Relaxed structures: InYAl2N4

One point defect at a time was put into InYAl2N4: Y vacancy; Al-on-Y antisite. The perfect cell has 32 atoms. Its lattice was held, and the atoms relaxed.

A neutral Y vacancy in InYAl2N4 (P-42m), 32-atom cell, spin-polarized, relaxed in PBE (GPAW):
{"group": "I-42m", "cell": {"a": 9.435, "c": 9.799}, "sites": [["Al", "16j", 0.0059, 0.2491, 0.2529], ["In", "8i", 0.2396, 0.2396, 0.0023], ["N", "8i", 0.1273, 0.1273, 0.8418], ["N", "8i", 0.1309, 0.1309, 0.3596], ["N", "16j", 0.126, 0.3733, 0.6473], ["Y", "2b", 0, 0, 0.5], ["Y", "4c", 0, 0.5, 0]]}

A neutral Al-on-Y antisite in InYAl2N4 (P-42m), 32-atom cell, relaxed in PBE (GPAW):
{"group": "I-42m", "cell": {"a": 9.435, "c": 9.799}, "sites": [["Al", "2a", 0, 0, 0], ["Al", "16j", 0.0034, 0.2464, 0.2455], ["In", "8i", 0.2472, 0.2472, 0.0012], ["N", "8i", 0.1126, 0.1126, 0.8711], ["N", "8i", 0.1273, 0.1273, 0.3537], ["N", "16j", 0.1237, 0.3697, 0.649], ["Y", "2b", 0, 0, 0.5], ["Y", "4c", 0, 0.5, 0]]}
